Computed properties of Ta2AsPO10 (P-4m2)

This crystal was derived from TaPO5 (P4/n) by replacing 50% of the P by As in an ordered pattern.

We optimised the atoms and lattice with plane-wave r2SCAN in our DFT code, keeping the symmetry. We then ran the hybrid HSE06 (our DFT code) on the result. For comparison we relaxed it with PBEsol (our DFT code) and the machine-learned potential SevenNet-0.

Computing times, on virtual CPUs of a shared Intel Xeon server
Method | k-points | One run
r2SCAN (our DFT code) | 4×4×7 | 2.3 min on 1 CPU
PBEsol (our DFT code) | 4×4×7 | 2.2 min on 1 CPU
r2SCAN+D3(BJ) (our DFT code) | 4×4×7 | 70 s on 1 CPU
MN15-L (VASP) | 4×4×7 | not given
HSE06 (our DFT code) | 3×3×4 | 2.8 min on 1 CPU
HSE12 (our DFT code) | 3×3×4 | 2.9 min on 1 CPU
HSE06+BSE (VASP) | 4×4×7 | not given
SevenNet-0 | n/a | under 1 s on 1 CPU
One run is the wall time to compute the 14-atom cell from scratch, at fixed geometry with those k-points, plus any analysis of its bands, orbitals and charges, which differs between methods. The time of a method with +BSE in its name includes its semilocal bands and screening, but not the run whose gap it borrows.

The formation energy's elemental references include orthorhombic P.

Tetragonal, P-4m2 (No. 115), with a = 6.578 Å, c = 3.984 Å
O 2g (0, 1/2, 0.272), 4k (1/2, 0.296, 0.244), 4j (0.195, 0, 0.214)
As 1b (1/2, 1/2, 0)
P 1a (0, 0, 0)
Ta 2g (1/2, 0, 0.269)

Ta has 6 O at 1.83 to 2.16 Å; As has 4 O at 1.66 Å; P has 4 O at 1.54 Å.

At 0 K, r2SCAN finds it unstable, with imaginary vibration at the zone centre (down to 67i cm⁻¹).

Property | r2SCAN | HSE06 | PBEsol | SevenNet-0
Band gap (eV) | 4.10 | 5.19 | 3.39 | n/a
Formation energy (eV/atom) | −2.486 | n/a | −2.331 | −2.311
Volume per atom (Å³) | 12.31 | n/a | 12.32 | 12.77
Mean static permittivity | 13.7 | n/a | 15.9 | n/a
Bulk modulus (GPa) | n/a | n/a | 141 | 126
Harmonic-mean electron mass (m_e) | 0.853 | n/a | 0.765 | n/a
Long-wavelength refractive index | 1.96 | n/a | 2.06 | n/a
Shear modulus (GPa) | n/a | n/a | 68 | 60
Debye temperature from elasticity (K) | n/a | n/a | 482 | 458

In r2SCAN the gap is indirect; the valence edge is mainly O p; the conduction edge is mainly Ta d. Excitons were added by the Bethe-Salpeter equation (HSE06+BSE, in VASP), on PBEsol bands moved rigidly to the gap of HSE06. In tests, such excitons' binding energies lay up to 35% above those of published calculations. The ions are held still. In a polar crystal their screening weakens the real binding, at times severalfold if it is well under 1 eV. The equation's k-mesh and limited bands can put its refractive index 5% off, or 10% near the absorption edge. HSE06's gap is often 1 to 3 eV too narrow in a wide-gap crystal, and about 1 eV in a thin film, which puts the excitons too low by as much, and an index up to 15% too high. In HSE06+BSE, the lowest direct exciton's binding energy is 0.98 eV, the lowest bright exciton's energy is 5.06 eV and the mean refractive index at 589 nm is 2.06. The binding energy counts from the smallest direct gap, and that exciton is dark or weak.